Relaxed structures: Pb2ZrTiO6

One point defect at a time was put into Pb2ZrTiO6: O vacancy (next to 1 Ti); O vacancy (next to 1 Zr). The perfect cell has 30 atoms. Its lattice was held, and the atoms relaxed.

A neutral O vacancy (next to 1 Ti) in Pb2ZrTiO6 (P4mm), 30-atom cell, relaxed in PBE (VASP):
29
Lattice="5.6726 0 4.4328 0 5.6726 4.4328 -5.6726 -5.6726 4.4328" pbc="T T T"
O -1.471 -1.473 2.271
Ti 0.08 0.078 2.349
O -0.074 -0.075 4.316
Pb 3.436 0.09 4.277
Pb 0.092 3.434 4.277
O -2.847 -2.849 4.366
Ti -0.016 -0.018 6.136
Zr -2.869 -2.871 6.354
Zr 2.872 2.871 6.384
O -4.342 -4.344 6.463
O 4.18 1.214 6.531
O 1.216 4.178 6.531
O 1.315 -1.407 6.619
O -1.405 1.314 6.619
O 1.312 1.31 6.635
O -1.347 -4.292 6.725
O -1.365 -1.367 6.651
O -4.29 -1.349 6.725
Pb 2.727 -0.09 8.196
Pb -0.088 2.726 8.196
Pb 0.006 -2.776 8.258
Pb -2.774 0.004 8.258
O 2.838 2.836 8.685
O -2.804 -2.805 8.781
O -0.006 -0.008 8.902
Ti -0.009 -0.01 10.667
Zr 2.785 2.783 10.665
O -1.366 -1.368 11.028
O 1.351 1.35 11.158
